Monoclinic SnGe2Si9 from first principles

The starting structure is that of Si (Fd-3m), with 1/12 of the Si replaced by Sn and 1/6 of the Si replaced by Ge in one ordered arrangement.

Structure relaxed by r2SCAN in our DFT code. Also run on that structure: the hybrid HSE06 (our DFT code). Relaxed separately: PBEsol (our DFT code).

Computing times, on virtual CPUs of a shared Intel Xeon (Granite Rapids) server
Method | k-points | One run
r2SCAN (our DFT code) | 8×4×8 | 5.6 min on 2 CPUs
r2SCAN (VASP) | 8×4×8 | not given
PBEsol (our DFT code) | 8×4×8 | 2.4 min on 2 CPUs
r2SCAN+rVV10 (VASP) | 8×4×8 | not given
HSE06 (our DFT code) | 4×2×4 | 2.1 min on 12 CPUs
One run is the wall time to compute the 12-atom cell from scratch, at fixed geometry with those k-points, plus any analysis of its bands, orbitals and charges, which differs between methods.

In r2SCAN, the conduction edge lies off the points of symmetry and was only roughly located, which at times puts the electron mass 10% or more off.

data_SnGe2Si9
_symmetry_space_group_name_H-M 'Cm'
_symmetry_Int_Tables_number 8
_cell_length_a 17.187
_cell_length_b 3.937
_cell_length_c 7.876
_cell_angle_alpha 90
_cell_angle_beta 103.25
_cell_angle_gamma 90
loop_
_atom_site_label
_atom_site_fract_x
_atom_site_fract_y
_atom_site_fract_z
Si1 0.252 0 0.879
Si2 0.8313 0 0.9194
Si3 0.1778 0 0.5908
Si4 0.9133 0 0.713
Si5 0.4932 0 0.7612
Si6 0.9162 0 0.2022
Si7 0.4953 0 0.2333
Si8 0.8385 0 0.4162
Si9 0.5801 0 0.0391
Ge1 0.2551 0 0.374
Ge2 0.1641 0 0.0792
Sn1 0.5831 0 0.5427

Property | r2SCAN | HSE06 | PBEsol
Band gap (eV) | 0.50 | 0.87 | 0.22
Formation energy (eV/atom) | 0.051 | n/a | 0.047
Volume per atom (Å³) | 21.61 | n/a | 21.48
Harmonic-mean electron mass (m_e) | 0.272 | n/a | n/a
Harmonic-mean hole mass (m_e) | 0.20 | n/a | n/a

In r2SCAN the gap is indirect; the valence edge is mainly Si p and Sn p; the conduction edge is mainly Si p and Si s.

At 0 K, the machine-learned potential PET-OMAD-S finds no imaginary vibration in a supercell of 24 atoms. In r2SCAN it is unstable against its elements.